Relaxed structures: SrBi2HfO6

In SrBi2HfO6, a fraction x of the O atoms was replaced by S. Every composition used one cell of 10 atoms with 6 of these sites, and the atoms and the lattice relaxed.

SrBi2HfO6 (R3), relaxed in r2SCAN (VASP):
{"group": "R3", "cell": {"a": 6.003, "c": 15.04}, "sites": [["Bi", "3a", 0, 0, 0.2203], ["Bi", "3a", 0, 0, 0.7206], ["Hf", "3a", 0, 0, 0.5109], ["O", "9b", 0.002, 0.4008, 0.7862], ["O", "9b", 0.0788, 0.6728, 0.2793], ["Sr", "3a", 0, 0, 0.9978]]}

SrBi2HfSO5 (P1), relaxed in PBEsol (VASP):
10
Lattice="-2.9009 4.9059 1.6198 3.5079 5.3863 1.254 0.6186 5.4561 -3.7912" pbc="T T T"
O -0.182 6.263 -1.839
S 1.959 9.066 -1.732
Bi 1.109 12.212 -0.868
O -1.226 8.572 -0.671
Bi 0.443 4.446 -0.591
O 1.925 5.99 -0.328
Hf 0.496 7.531 -0.288
O -0.576 6.189 0.932
Sr -2.625 4.96 1.504
O 1.113 8.242 1.507

SrBi2HfS4O2 (P1), relaxed in PBEsol (VASP):
10
Lattice="-3.6256 5.8548 1.5484 3.2888 5.5384 1.88 -0.4522 5.9316 -4.1142" pbc="T T T"
Sr -0.377 6.072 -3.849
S 0.782 9.341 -2.082
O -0.904 6.47 -1.52
Bi -0.82 13.701 -0.98
S -2.464 9.657 -0.937
Bi -0.039 4.718 -0.31
Hf -0.63 7.964 -0.29
S 1.609 6.748 0.131
O -1.441 7.049 1.247
S 0.397 9.641 1.489

SrBi2HfS5O (P1), relaxed in PBEsol (VASP):
10
Lattice="-3.5234 6.2415 1.833 3.4003 6.0884 2.0581 -0.2601 6.1404 -3.8204" pbc="T T T"
S 1.081 10.04 -1.596
S -1.325 6.988 -1.439
S -2.291 10.208 -0.371
Bi -0.475 14.602 -0.159
Bi 0.104 4.972 -0.068
S 1.691 7.092 0.213
Hf -0.363 8.603 0.207
O -1.179 7.688 1.723
Sr -3.179 6.298 1.756
S 0.744 10.167 1.874

SrBi2HfS6 (R3), relaxed in PBEsol (VASP):
{"group": "R3", "cell": {"a": 6.967, "c": 18.393}, "sites": [["Bi", "3a", 0, 0, 0.2127], ["Bi", "3a", 0, 0, 0.7203], ["Hf", "3a", 0, 0, 0.5191], ["S", "9b", 0.0402, 0.3395, 0.1173], ["S", "9b", 0.0647, 0.6851, 0.2782], ["Sr", "3a", 0, 0, 0.0079]]}
